Relaxed structures: Ca2Si

A uniaxial stress strained Ca2Si along [010]. Positive strain is tensile. The atoms and the rest of the lattice relaxed, so that the only stress is the imposed one.

Ca2Si (Pnma), relaxed in WC (SIESTA):
{"group": "Pnma", "cell": {"a": 7.479, "b": 4.792, "c": 8.975}, "sites": [["Ca", "4c", 0.0199, 0.25, 0.1814], ["Ca", "4c", 0.1573, 0.25, 0.5736], ["Si", "4c", 0.2486, 0.75, 0.3946]]}

Ca2Si (Pnma), -1% uniaxial strain along [010], relaxed in PBEsol (VASP):
{"group": "Pnma", "cell": {"a": 7.493, "b": 4.742, "c": 8.972}, "sites": [["Ca", "4c", 0.0204, 0.25, 0.18], ["Ca", "4c", 0.156, 0.25, 0.5735], ["Si", "4c", 0.248, 0.75, 0.3933]]}

Ca2Si (Pnma), -1% uniaxial strain along [010], relaxed in r2SCAN (VASP):
{"group": "Pnma", "cell": {"a": 7.648, "b": 4.774, "c": 9.049}, "sites": [["Ca", "4c", 0.0202, 0.25, 0.1768], ["Ca", "4c", 0.1529, 0.25, 0.5741], ["Si", "4c", 0.2466, 0.75, 0.3936]]}

Ca2Si (Pnma), -2% uniaxial strain along [010], relaxed in PBEsol (VASP):
{"group": "Pnma", "cell": {"a": 7.524, "b": 4.694, "c": 9.002}, "sites": [["Ca", "4c", 0.0212, 0.25, 0.1791], ["Ca", "4c", 0.1549, 0.25, 0.5727], ["Si", "4c", 0.2477, 0.75, 0.3911]]}

Ca2Si (Pnma), -2% uniaxial strain along [010], relaxed in r2SCAN (VASP):
{"group": "Pnma", "cell": {"a": 7.671, "b": 4.726, "c": 9.081}, "sites": [["Ca", "4c", 0.0209, 0.25, 0.1762], ["Ca", "4c", 0.1522, 0.25, 0.5733], ["Si", "4c", 0.2465, 0.75, 0.3916]]}

Ca2Si (Pnma), -3% uniaxial strain along [010], relaxed in PBEsol (VASP):
{"group": "Pnma", "cell": {"a": 7.553, "b": 4.646, "c": 9.034}, "sites": [["Ca", "4c", 0.022, 0.25, 0.1783], ["Ca", "4c", 0.1539, 0.25, 0.572], ["Si", "4c", 0.2474, 0.75, 0.389]]}

Ca2Si (Pnma), -3% uniaxial strain along [010], relaxed in r2SCAN (VASP):
{"group": "Pnma", "cell": {"a": 7.694, "b": 4.678, "c": 9.112}, "sites": [["Ca", "4c", 0.0216, 0.25, 0.1757], ["Ca", "4c", 0.1515, 0.25, 0.5725], ["Si", "4c", 0.2463, 0.75, 0.3895]]}

Ca2Si (Pnma), -3% uniaxial strain along [010], relaxed in WC (SIESTA):
{"group": "Pnma", "cell": {"a": 7.57, "b": 4.648, "c": 9.065}, "sites": [["Ca", "4c", 0.0224, 0.25, 0.1785], ["Ca", "4c", 0.1539, 0.25, 0.5713], ["Si", "4c", 0.2476, 0.75, 0.3882]]}

Ca2Si (Pnma), -3% uniaxial strain along [010], other dimensions held, relaxed in PBEsol (VASP):
{"group": "Pnma", "cell": {"a": 7.464, "b": 4.646, "c": 8.941}, "sites": [["Ca", "4c", 0.0219, 0.25, 0.1804], ["Ca", "4c", 0.1558, 0.25, 0.5726], ["Si", "4c", 0.2479, 0.75, 0.3905]]}

Ca2Si (Pnma), -3% uniaxial strain along [010], other dimensions held, relaxed in r2SCAN (VASP):
{"group": "Pnma", "cell": {"a": 7.628, "b": 4.678, "c": 9.016}, "sites": [["Ca", "4c", 0.0216, 0.25, 0.1773], ["Ca", "4c", 0.1527, 0.25, 0.5731], ["Si", "4c", 0.2463, 0.75, 0.3908]]}
